Computed properties of La3YTa2Nb2O16 (C2)

This crystal was modelled from La2TaNbO8 (C2; itself made from YNbO4 by substitution) by replacing 25% of the La by Y in an ordered pattern.

Method
r2SCAN: meta-GGA DFT (VASP), gave the structure
HSE06: hybrid DFT (VASP), at the r2SCAN geometry
PBEsol: plane-wave DFT (Quantum ESPRESSO), relaxed for itself

Computing times, on virtual CPUs of a shared AMD EPYC server
Method | k-points | One run
r2SCAN (VASP) | 3×3×3 | not given
PBEsol (Quantum ESPRESSO) | 3×3×3 | 9.7 min on 8 CPUs
HSE06 (VASP) | 2×2×2 | not given
One run is the wall time to compute the 24-atom cell from scratch, at fixed geometry with those k-points, plus any analysis of its bands, orbitals and charges, which differs between methods.

Structure
data_La3YTa2Nb2O16
_symmetry_space_group_name_H-M 'C2'
_symmetry_Int_Tables_number 5
_cell_length_a 7.876
_cell_length_b 11.359
_cell_length_c 7.239
_cell_angle_alpha 90
_cell_angle_beta 93.95
_cell_angle_gamma 90
loop_
_atom_site_label
_atom_site_fract_x
_atom_site_fract_y
_atom_site_fract_z
O1 0.0269 0.5325 0.2787
O2 0.0285 0.0301 0.7598
O3 0.282 0.9706 0.0064
O4 0.2738 0.4636 0.5123
O5 0.1966 0.2082 0.5561
O6 0.2087 0.7062 0.0571
O7 0.4589 0.2927 0.3068
O8 0.0404 0.2988 0.203
Nb1 0 0.8977 0.5
Nb2 0 0.3961 0
Y1 0 0.3702 0.5
La1 0 0.8685 0
La2 0.2495 0.1306 0.2532
Ta1 0.2513 0.1004 0.7465

Stability
At 0 K, the machine-learned potential MACE-MPA-0 finds no imaginary vibration at the zone centre. Its r2SCAN energy of mixing from La2TaNbO8 and Y2TaNbO8 in the C2 structure is +9 meV/atom.

Properties
Band gap (eV): r2SCAN gives 4.21, HSE06 gives 5.34, PBEsol gives 3.70
Formation energy (eV/atom): r2SCAN gives −3.526, PBEsol gives −3.271
Volume per atom (Å³): r2SCAN gives 13.46, PBEsol gives 13.13
Harmonic-mean electron mass (m_e): r2SCAN gives 2.811

In r2SCAN the gap is indirect; the valence edge is mainly O p; the conduction edge is mainly Nb d.